Orthorhombic Al4PtNi from first principles

Al4PtNi was derived from Fe4PtNi (P2/m; itself made from Fe2Ni by substitution) by replacing Fe by Al.

Structure relaxed by PBEsol in our DFT code. Relaxed separately: r2SCAN (our DFT code).

Computing times, on virtual CPUs of a shared AMD EPYC server
Method | k-points | One run
PBEsol (our DFT code) | 10×10×10 | 40 s on 1 CPU
MVS (VASP) | 10×10×10 | not given
r2SCAN (our DFT code) | 10×10×10 | 29 s on 1 CPU
PBEsol+DMFT (w2dynamics) | 10×10×10 | not given
One run is the wall time to compute the 6-atom cell from scratch, at fixed geometry with those k-points, plus any analysis of its bands, orbitals and charges, which differs between methods. DMFT's k-points and times are for primitive cells, which can have fewer atoms, and one run covers its bands and all the iterations of its loop.

The properties listed below are for a state with no moment on Ni. The density of states is a broadened average over interpolated bands, and can be 20% or more from the value at the Fermi level itself.

data_Al4PtNi
_symmetry_space_group_name_H-M 'Cmmm'
_symmetry_Int_Tables_number 65
_cell_length_a 3.94
_cell_length_b 10.957
_cell_length_c 3.918
_cell_angle_alpha 90
_cell_angle_beta 90
_cell_angle_gamma 90
loop_
_atom_site_label
_atom_site_fract_x
_atom_site_fract_y
_atom_site_fract_z
Al1 0 0.3438 0
Al2 0 0.1535 0.5
Ni1 0 0 0
Pt1 0 0.5 0.5

Property | PBEsol | r2SCAN
Formation energy (eV/atom) | −0.504 | −0.525
Volume per atom (Å³) | 14.10 | 14.06
Bulk modulus (GPa) | 132 | 141
Density of states at E_F (states/eV per atom) | 0.37 | 0.33
Shear modulus (GPa) | 25 | 38
Debye temperature from elasticity (K) | 260 | 322
Highest phonon at Γ (cm⁻¹) | 334 | 341

It has no band gap in PBEsol, and the states at the Fermi level are mainly Al p, Ni d and Al s. The machine-learned potential SevenNet-l3i5 has no result, as it relaxes the parent to another structure. Dynamical mean-field theory (PBEsol+DMFT in w2dynamics; U = 8.5 eV and J = 0.93 eV on Ni d) describes the paramagnet at 600 K. Such results depend on U and J. The paramagnet is a Fermi liquid. It has a mass enhancement of 1.1 and no large unscreened d moment.

At 0 K, PBEsol finds no imaginary vibration at the zone centre.